Relaxed structures: CeLaTeI2

Sheets with different numbers of (0001) layers were taken from layered CeLaTeI2, stacked as in the bulk. Each sheet stands free in vacuum, and its atoms and in-plane lattice relaxed.

A sheet of CeLaTeI2 (R3m), 1 layer, spin-polarized, relaxed in PBE+D3(BJ) (VASP):
5
Lattice="4.3907 0 0 -2.1953 3.8024 0 0 0 20.6562" pbc="T T F"
I 2.195 1.267 6.471
Ce 0 0 8.486
Te 0 2.535 10.264
La 2.195 1.267 12.111
I 0 0 14.184

A sheet of CeLaTeI2 (R3m), 2 layers, spin-polarized, relaxed in PBE+D3(BJ) (VASP):
10
Lattice="4.3893 0 0 -2.1946 3.8012 0 0 0 31.5407" pbc="T T F"
I 2.195 1.267 6.438
Ce 0 0 8.453
Te 0 2.534 10.231
La 2.195 1.267 12.077
I 0 0 14.139
I 0 2.534 17.401
Ce 2.195 1.267 19.403
Te 0 0 21.18
La 0 2.534 23.027
I 2.195 1.267 25.101
